Crystal record: Ti2ZrMoC4 (P2/m)

Ti2ZrMoC4 was built from Ti2HfMoC4 (P2/m; itself made from TiMoC2 by substitution) by replacing Hf by Zr.

The geometry is from r2SCAN (VASP, 520 eV cutoff) under symmetry constraints. Values from PBE (GPAW) and the machine-learned potential PET-MAD-S 1.6 follow a separate relaxation.

Computing times, on virtual CPUs of a shared server
Method | k-points | One run
r2SCAN (VASP) | 8×13×8 | not given
r2SCAN (GPAW) | 8×13×8 | 9.2 min on 8 CPUs
PBE (GPAW) | 8×13×8 | 3.5 min on 8 CPUs
LAK (VASP) | 8×13×8 | not given
PET-MAD-S 1.6 | n/a | under 1 s on 1 CPU
One run is the wall time to compute the 8-atom cell from scratch, at fixed geometry with those k-points, plus any analysis of its bands, orbitals and charges, which differs between methods.

The density of states is a broadened average over interpolated bands, and can be 20% or more from the value at the Fermi level itself. The formation energy's elemental references include diamond-cubic C.

data_Ti2ZrMoC4
_symmetry_space_group_name_H-M 'P2/m'
_symmetry_Int_Tables_number 10
_cell_length_a 5.416
_cell_length_b 3.131
_cell_length_c 5.431
_cell_angle_alpha 90
_cell_angle_beta 109.22
_cell_angle_gamma 90
loop_
_atom_site_label
_atom_site_fract_x
_atom_site_fract_y
_atom_site_fract_z
C1 0.2384 0 0.7379
C2 0.2448 0.5 0.2565
Ti1 0 0 0
Ti2 0 0.5 0.5
Mo1 0.5 0 0.5
Zr1 0.5 0.5 0

Property | r2SCAN | PBE | PET-MAD-S 1.6
Formation energy (eV/atom) | −0.775 | −0.668 | −0.773
Volume per atom (Å³) | 10.87 | 10.86 | 10.88
Bulk modulus (GPa) | n/a | n/a | 254
Density of states at E_F (states/eV per atom) | 0.37 | 0.39 | n/a

It has no band gap in r2SCAN, and the states at the Fermi level are mainly Mo d and Ti d.

At 0 K, PET-MAD-S 1.6 finds it unstable, with imaginary vibration in a supercell of 64 atoms (down to 55i cm⁻¹).